Relaxed structures: GeSiO4

One point defect at a time was put into strained GeSiO4: O vacancy (next to 1 Ge and 2 Si); Ge vacancy; O interstitial. The perfect cell has 24 atoms. Its lattice was held, and the atoms relaxed.

GeSiO4 (Cmmm), under +2% of biaxial strain in the (001) plane ({001} on the underlying tetragonal axes), relaxed in PBEsol (Quantum ESPRESSO):
{"group": "Cmmm", "cell": {"a": 6.183, "b": 6.252, "c": 2.754}, "sites": [["Ge", "2a", 0, 0, 0], ["O", "4h", 0.2015, 0, 0.5], ["O", "4i", 0, 0.3163, 0], ["Si", "2c", 0, 0.5, 0.5]]}

A neutral O vacancy (next to 1 Ge and 2 Si) in GeSiO4 (Cmmm), under +2% of biaxial strain in the (001) plane ({001} on the underlying tetragonal axes), 24-atom cell, relaxed in PBEsol (Quantum ESPRESSO):
{"group": "Imm2", "cell": {"a": 6.183, "b": 11.015, "c": 6.252}, "sites": [["Ge", "2a", 0, 0, 0.8834], ["Ge", "2b", 0, 0.5, 0.9987], ["Ge", "4d", 0, 0.2452, 0.01], ["O", "2a", 0, 0, 0.3672], ["O", "2b", 0, 0.5, 0.3189], ["O", "2b", 0, 0.5, 0.6895], ["O", "4d", 0, 0.2509, 0.3165], ["O", "4d", 0, 0.2517, 0.6857], ["O", "8e", 0.2017, 0.1223, 0.9997], ["O", "8e", 0.2022, 0.3738, 0.0102], ["Si", "4d", 0, 0.1327, 0.4939], ["Si", "4d", 0, 0.3772, 0.5033]]}

A neutral Ge vacancy in GeSiO4 (Cmmm), under +2% of biaxial strain in the (001) plane ({001} on the underlying tetragonal axes), 24-atom cell, spin-polarized, relaxed in PBEsol (Quantum ESPRESSO):
{"group": "Immm", "cell": {"a": 6.183, "b": 6.252, "c": 11.015}, "sites": [["Ge", "2c", 0, 0, 0.5], ["Ge", "4i", 0, 0, 0.2368], ["O", "4g", 0, 0.3297, 0], ["O", "4h", 0, 0.3143, 0.5], ["O", "8l", 0, 0.3133, 0.2468], ["O", "8m", 0.2, 0, 0.3726], ["O", "8m", 0.2184, 0, 0.1269], ["Si", "4j", 0, 0.5, 0.1266], ["Si", "4j", 0, 0.5, 0.3749]]}

A neutral O interstitial in GeSiO4 (Cmmm), under +2% of biaxial strain in the (001) plane ({001} on the underlying tetragonal axes), 24-atom cell, relaxed in PBEsol (Quantum ESPRESSO):
25
Lattice="4.3483 4.3963 0 -4.4449 4.3963 0 0.0483 -4.3963 5.5075" pbc="T T T"
O -2.755 3.387 0.476
O 0.781 0.978 1.347
Si 2.188 2.139 1.284
O 3.514 3.48 1.286
O 0.903 5.278 1.316
O -0.735 3.421 1.385
Si -2.119 2.141 1.452
O 3.05 1.333 2.625
O 1.457 2.98 2.623
Ge 0.064 -0.129 2.686
Ge 0.081 4.334 2.712
O -1.348 1.332 2.772
O -3.012 2.907 2.775
Si 2.232 2.095 3.945
O 0.967 0.698 4.012
O -0.871 -0.961 4.081
O -3.49 0.845 4.111
Si -2.163 2.184 4.113
O -1.017 3.604 4.051
O 0.98 2.717 4.921
O 1.453 -1.437 5.452
Ge 0.045 -0.045 5.452
Ge 4.281 0.115 5.452
O -1.358 1.343 5.452
O 2.959 1.422 5.452
